V4CN3 (P-3m1)

V4CN3 was modelled from Nb4CN3 (P-3m1; itself made from NbN by substitution) by replacing Nb by V.

PBEsol: plane-wave DFT (VASP), gave the structure
MACE-MPA-0: machine-learned potential, relaxed for itself

Computing times, on virtual CPUs of a shared server
Method | k-points | One run
PBEsol (VASP) | 15×15×4 | 2.8 min on 2 CPUs
MACE-MPA-0 | n/a | under 1 s on 1 CPU
One run is the wall time to compute the 8-atom cell from scratch, at fixed geometry with those k-points, plus any analysis of its bands, orbitals and charges, which differs between methods.

The density of states is a broadened average over interpolated bands, and can be 20% or more from the value at the Fermi level itself. The formation energy's elemental references include diamond-cubic C.

The crystal is trigonal, P-3m1 (No. 164), with a = 2.771 Å, c = 10.143 Å. Its sites are C 1b (0, 0, 1/2); N 1a (0, 0, 0), 2c (0, 0, 0.2484); V 2d (1/3, 2/3, 0.1260), 2d (2/3, 1/3, 0.3780).

At 0 K, MACE-MPA-0 finds no imaginary vibration in a supercell of 32 atoms.

Property | Method and value
Formation energy (eV/atom) | PBEsol gives −1.071, MACE-MPA-0 gives −0.838
Volume per atom (Å³) | PBEsol gives 8.43, MACE-MPA-0 gives 8.65
Bulk modulus (GPa) | MACE-MPA-0 gives 298
Density of states at E_F (states/eV per atom) | PBEsol gives 0.49

It has no band gap in PBEsol, and the states at the Fermi level are mainly V d.